Relaxed structures: Zn2Sn3O8

In Zn2Sn3O8, one O atom in 16 (next to 3 Sn) was replaced by N, F or P. All runs used one cell of 26 atoms, in which the atoms and the lattice relaxed.

Zn2Sn3O8 (P63mc), relaxed in PBEsol (GPAW):
{"group": "P6_3mc", "cell": {"a": 6.253, "c": 9.289}, "sites": [["O", "2a", 0, 0, 0.3598], ["O", "2b", "1/3", "2/3", 0.1261], ["O", "6c", 0.0323, 0.5161, 0.3712], ["O", "6c", 0.1663, 0.3325, 0.6382], ["Sn", "6c", 0.164, 0.3281, 0.2449], ["Zn", "2b", "1/3", "2/3", 0.5406], ["Zn", "2b", "1/3", "2/3", 0.9042]]}

N substituting for O (next to 3 Sn) in Zn2Sn3O8 (P63mc), 1 in 16, spin-polarized, relaxed in r2SCAN (VASP):
{"group": "P3m1", "cell": {"a": 6.291, "c": 9.261}, "sites": [["N", "1a", 0, 0, 0.8618], ["O", "1a", 0, 0, 0.3583], ["O", "1b", "1/3", "2/3", 0.1272], ["O", "1c", "2/3", "1/3", 0.6274], ["O", "3d", 0.0316, 0.5158, 0.3698], ["O", "3d", 0.1654, 0.3308, 0.637], ["O", "3d", 0.3304, 0.1652, 0.1372], ["O", "3d", 0.5157, 0.0315, 0.8711], ["Sn", "3d", 0.1641, 0.3282, 0.2448], ["Sn", "3d", 0.3302, 0.1651, 0.7466], ["Zn", "1b", "1/3", "2/3", 0.542], ["Zn", "1b", "1/3", "2/3", 0.9044], ["Zn", "1c", "2/3", "1/3", 0.0407], ["Zn", "1c", "2/3", "1/3", 0.4058]]}

N substituting for O (next to 3 Sn) in Zn2Sn3O8 (P63mc), 1 in 16, spin-polarized, relaxed in PBEsol (GPAW):
{"group": "P3m1", "cell": {"a": 6.279, "c": 9.231}, "sites": [["N", "1a", 0, 0, 0.8627], ["O", "1a", 0, 0, 0.359], ["O", "1b", "1/3", "2/3", 0.1264], ["O", "1c", "2/3", "1/3", 0.6274], ["O", "3d", 0.0318, 0.5159, 0.3708], ["O", "3d", 0.1661, 0.3321, 0.6362], ["O", "3d", 0.3311, 0.1656, 0.1367], ["O", "3d", 0.5158, 0.0316, 0.8724], ["Sn", "3d", 0.164, 0.3281, 0.2445], ["Sn", "3d", 0.3293, 0.1646, 0.7472], ["Zn", "1b", "1/3", "2/3", 0.5412], ["Zn", "1b", "1/3", "2/3", 0.9022], ["Zn", "1c", "2/3", "1/3", 0.0394], ["Zn", "1c", "2/3", "1/3", 0.4058]]}

F substituting for O (next to 3 Sn) in Zn2Sn3O8 (P63mc), 1 in 16, relaxed in r2SCAN (VASP):
{"group": "P3m1", "cell": {"a": 6.33, "c": 9.29}, "sites": [["F", "1a", 0, 0, 0.8741], ["O", "1a", 0, 0, 0.358], ["O", "1b", "1/3", "2/3", 0.1269], ["O", "1c", "2/3", "1/3", 0.6199], ["O", "3d", 0.0339, 0.5169, 0.3718], ["O", "3d", 0.164, 0.328, 0.6436], ["O", "3d", 0.3328, 0.1664, 0.1393], ["O", "3d", 0.5165, 0.033, 0.8693], ["Sn", "3d", 0.1641, 0.3282, 0.2449], ["Sn", "3d", 0.3381, 0.169, 0.7396], ["Zn", "1b", "1/3", "2/3", 0.5375], ["Zn", "1b", "1/3", "2/3", 0.9065], ["Zn", "1c", "2/3", "1/3", 0.0427], ["Zn", "1c", "2/3", "1/3", 0.396]]}

F substituting for O (next to 3 Sn) in Zn2Sn3O8 (P63mc), 1 in 16, relaxed in PBEsol (GPAW):
{"group": "P3m1", "cell": {"a": 6.315, "c": 9.271}, "sites": [["F", "1a", 0, 0, 0.8745], ["O", "1a", 0, 0, 0.3589], ["O", "1b", "1/3", "2/3", 0.1261], ["O", "1c", "2/3", "1/3", 0.619], ["O", "3d", 0.0341, 0.517, 0.3728], ["O", "3d", 0.1643, 0.3286, 0.6431], ["O", "3d", 0.3333, 0.1667, 0.1392], ["O", "3d", 0.5166, 0.0332, 0.8702], ["Sn", "3d", 0.1641, 0.3282, 0.245], ["Sn", "3d", 0.338, 0.169, 0.7395], ["Zn", "1b", "1/3", "2/3", 0.5371], ["Zn", "1b", "1/3", "2/3", 0.9054], ["Zn", "1c", "2/3", "1/3", 0.0428], ["Zn", "1c", "2/3", "1/3", 0.3938]]}

P substituting for O (next to 3 Sn) in Zn2Sn3O8 (P63mc), 1 in 16, spin-polarized, relaxed in r2SCAN (VASP):
{"group": "P3m1", "cell": {"a": 6.305, "c": 9.453}, "sites": [["O", "1a", 0, 0, 0.3556], ["O", "1b", "1/3", "2/3", 0.1285], ["O", "1c", "2/3", "1/3", 0.6232], ["O", "3d", 0.0328, 0.5164, 0.3699], ["O", "3d", 0.1657, 0.3313, 0.6292], ["O", "3d", 0.3401, 0.1701, 0.1458], ["O", "3d", 0.5156, 0.0312, 0.8643], ["P", "1a", 0, 0, 0.9226], ["Sn", "3d", 0.165, 0.33, 0.2475], ["Sn", "3d", 0.3287, 0.1644, 0.7372], ["Zn", "1b", "1/3", "2/3", 0.539], ["Zn", "1b", "1/3", "2/3", 0.9028], ["Zn", "1c", "2/3", "1/3", 0.0322], ["Zn", "1c", "2/3", "1/3", 0.4013]]}

P substituting for O (next to 3 Sn) in Zn2Sn3O8 (P63mc), 1 in 16, spin-polarized, relaxed in PBEsol (GPAW):
{"group": "P3m1", "cell": {"a": 6.292, "c": 9.412}, "sites": [["O", "1a", 0, 0, 0.3561], ["O", "1b", "1/3", "2/3", 0.1276], ["O", "1c", "2/3", "1/3", 0.6232], ["O", "3d", 0.0322, 0.5161, 0.3701], ["O", "3d", 0.1657, 0.3313, 0.6286], ["O", "3d", 0.3389, 0.1694, 0.1434], ["O", "3d", 0.5156, 0.0312, 0.866], ["P", "1a", 0, 0, 0.9269], ["Sn", "3d", 0.165, 0.3299, 0.247], ["Sn", "3d", 0.328, 0.164, 0.738], ["Zn", "1b", "1/3", "2/3", 0.5397], ["Zn", "1b", "1/3", "2/3", 0.9022], ["Zn", "1c", "2/3", "1/3", 0.0307], ["Zn", "1c", "2/3", "1/3", 0.401]]}
